Crystal record: Ag6LiInS4 (I222)

Ag6LiInS4 was derived from Ag3CuS2 (Ibam; itself made from LiAg3O2 by substitution) by replacing Cu by Li, then replacing 50% of the Li by In in an ordered pattern.

How was it computed?
The geometry is from PBEsol (Quantum ESPRESSO, 50 Ry cutoff) under symmetry constraints. Single-point runs followed with the hybrid HSE06@PBE (GPAW). Values from the machine-learned potential PET-OMat-S follow a separate relaxation.

Computing times, on virtual CPUs of a shared server
Method | k-points | One run
PBEsol (Quantum ESPRESSO) | 6×6×6 | 3.6 min on 16 CPUs
LAK (VASP) | 6×6×6 | not given
HSE06@PBE (GPAW) | 3×3×3 | not given
PET-OMat-S | n/a | under 1 s on 1 CPU
One run is the wall time to compute the 12-atom cell from scratch, at fixed geometry with those k-points, plus any analysis of its bands, orbitals and charges, which differs between methods.

The cell's proportions changed by 53% as it relaxed. The formation energy's elemental references include the S8 molecule.

Where are the atoms?
The crystal is orthorhombic (I222). Its primitive cell in extended XYZ format, in Å:
12
Lattice="-3.5536 3.9039 -4.8851 3.5536 3.9039 4.8851 3.5536 -3.9039 -4.8851" pbc="T T T"
S 1.517 3.454 -3.711
S 2.036 4.354 1.174
S 2.036 -0.45 -1.174
S 1.517 0.45 -6.059
In 3.554 1.952 0
Li 0 1.952 -4.885
Ag 1.475 5.392 -2.354
Ag 1.475 -1.488 -7.416
Ag 2.079 1.488 -2.531
Ag 0 4.347 0
Ag 0 7.364 0
Ag 2.079 2.416 2.531

Li has 4 S at 2.44 Å.

What is known of its stability?
At 0 K, PET-OMat-S finds no imaginary vibration at the zone centre.

What does the calculation predict?
Method | Band gap (eV) | Formation energy (eV/atom) | Volume per atom (Å³) | Bulk modulus (GPa)
PBEsol | 1.07 | −0.199 | 22.59 | n/a
HSE06@PBE | 1.65 | n/a | n/a | n/a
PET-OMat-S | n/a | −0.258 | 24.52 | 31

In PBEsol the gap is indirect; the valence edge is mainly S p and Ag d.